MnIn2O4 (Fd-3m)

The starting structure is Materials Project mp-35162.

Method
VASP relaxed the atoms and the lattice in PBE+U, with PBE PAW potentials (O, Mn_pv, In_d), a 520 eV cutoff, Gaussian smearing of 0.05 eV, U = 3.9 eV on Mn d and 4×4×4 k-points along the computed cell's own vectors. r2SCAN was run once at that geometry, with no U, from the same starting spins. The spins are collinear and spin–orbit coupling is left out, so no moment has an orbital part. An atom's moment is the part within a sphere round it, so the atoms' moments needn't add up to the cell's. In a test, such moments on V to Ni lay typically 0.2 to 0.4 μB from measured ordered moments. In a test, a search of spin orders like the one below ended with antiparallel spins for three in four known antiferromagnets, and with parallel ones for seven in eight ferromagnets.

Computing times, on virtual CPUs of a shared Intel Xeon server
Method | k-points | Work | Runs | Total CPU time
PBE+U (VASP) | 4×4×4 | 1 cell of 14 atoms, relaxed | 6 | 1.7 h
r2SCAN (VASP) | 4×4×4 | 1 cell of 14 atoms, fixed geometry | 1 | 8 min
A total includes any relaxation, mostly from another method's geometry, and further runs for band edges, spin states, other properties or references, whose cells and meshes can differ.

The PBE+U formation energy is against the pure elements, each relaxed by the same method but with no U on Mn. It includes the fitted corrections of Wang et al. (2021) that the Materials Project uses: −0.687 eV for each O and −1.668 eV for each Mn. In a test on known compounds, such values lay typically 0.05 eV per atom from measured enthalpies, and over 0.18 in one case of ten. It doesn't show whether the crystal is stable against other compounds.

Structure
The crystal is cubic (Fd-3m). Its 14-atom cell in JSON:
{"lattice_angstrom": [[0.0, 4.5859, 4.5859], [4.5859, 0.0, 4.5859], [4.5859, 4.5859, 0.0]], "species": ["O", "O", "O", "O", "O", "O", "O", "O", "Mn", "Mn", "In", "In", "In", "In"], "fractional": [[0.4014, 0.8662, 0.8662], [0.3838, 0.3838, 0.8486], [0.8662, 0.8662, 0.8662], [0.8662, 0.4014, 0.8662], [0.3838, 0.8486, 0.3838], [0.3838, 0.3838, 0.3838], [0.8662, 0.8662, 0.4014], [0.8486, 0.3838, 0.3838], [0.25, 0.25, 0.25], [0.0, 0.0, 0.0], [0.125, 0.625, 0.625], [0.625, 0.125, 0.625], [0.625, 0.625, 0.625], [0.625, 0.625, 0.125]]}

Spin moments in μB, in the same order of atoms:
PBE+U: −0.02 0.02 −0.02 −0.02 0.02 0.02 −0.02 0.02 4.61 −4.61 0.00 0.00 0.00 0.00
r2SCAN: −0.03 0.03 −0.03 −0.03 0.03 0.03 −0.03 0.03 4.52 −4.52 0.00 0.00 0.00 0.00

Results
Net spin moment of the 14-atom cell: PBE+U gives 0.00 μB, r2SCAN gives 0.00 μB
Formation energy: PBE+U gives −2.001 eV/atom
Volume: PBE+U gives 13.78 Å³ per atom

In PBE+U the state given has antiparallel spins that cancel, and a gap at the computed k-points. Its spins started with sizes of 5 μB on Mn. The crystal was first relaxed from a start with parallel spins, and two other patterns of signs were then tried at that geometry. The lower lay 9 meV per atom of Mn below the first state, so it was relaxed in its turn and is the one given. The first had parallel spins, with a net moment of 10.00 μB for this cell. So small a difference leaves the true order open. The relaxation kept the symmetry of the atoms and their starting spins. Any distortions of under 0.02 Å were then averaged out.

Experiment
The measured lattice constant a is 9.007 Å (quoted by Brik et al., 2014), while PBE+U gives 9.172 Å.